Crystal record: Cd4SeSTe2 (Aem2)

Cd4SeSTe2 was modelled from Zn2SeTe (I-42d) by replacing 50% of the Se by S in an ordered pattern, then rearranging the Se and Te atoms into a pattern of space group Aem2, then replacing Zn by Cd.

The geometry is from PBEsol (VASP, 450 eV cutoff) under symmetry constraints. Values from the hybrid HSE06 (VASP) and the machine-learned potential PET-MAD-S 1.6+D3(BJ) follow a separate relaxation.

Computing times, on virtual CPUs of a shared Intel Xeon server
Method | k-points | One run
PBEsol (VASP) | 4×4×3 | 4.2 min on 2 CPUs
r2SCAN (VASP) | 4×4×3 | 3.5 min on 16 CPUs
DD-RSH-CAM (VASP) | 2×2×2 | 5.3 min on 16 CPUs
HSE06 (VASP) | 2×2×2 | 5.4 min on 16 CPUs
PET-MAD-S 1.6+D3(BJ) | n/a | under 1 s on 1 CPU
One run is the wall time to compute the 16-atom cell from scratch, at fixed geometry with those k-points, plus any analysis of its bands, orbitals and charges, which differs between methods. One run of DD-RSH-CAM (VASP) leaves out the run for its permittivity. Semilocal runs correct the energies, forces and stresses of HSE06 (VASP) for a coarse k-mesh, and a single run's time leaves them out.

Spin-orbit coupling is left out of the properties listed below, though the crystal holds Te. The formation energy's elemental references include the S8 molecule. The HSE06 k-mesh is coarse, which can put its gap about 0.05 eV off.

{"space_group": "Aem2 (No. 39)", "abc_angstrom": [8.816, 8.811, 12.4], "angles": [90, 90, 90], "sites": [["Cd", "8d", 0.2614, 0.0179, 0.372], ["Cd", "4c", 0.0216, 0.25, 0.1366], ["Cd", "4c", 0.4853, 0.25, 0.1196], ["S", "4c", 0.2607, 0.25, 0.25], ["Se", "4b", 0.5, 0, 0.0003], ["Te", "4a", 0, 0, 0.4997], ["Te", "4c", 0.7455, 0.25, 0.2497]]}

Band gap (eV): PBEsol gives 0.54, HSE06 gives 1.45
Formation energy (eV/atom): PBEsol gives −0.470, HSE06 gives −0.656, PET-MAD-S 1.6+D3(BJ) gives −0.656
Volume per atom (Å³): PBEsol gives 30.10, HSE06 gives 31.04, PET-MAD-S 1.6+D3(BJ) gives 30.35
Bulk modulus (GPa): PBEsol gives 48, PET-MAD-S 1.6+D3(BJ) gives 46
Harmonic-mean electron mass (m_e): HSE06 gives 0.113

In PBEsol the gap is direct; the conduction edge is mainly Cd s and Te s.

At 0 K, PBEsol finds no imaginary vibration at the zone centre.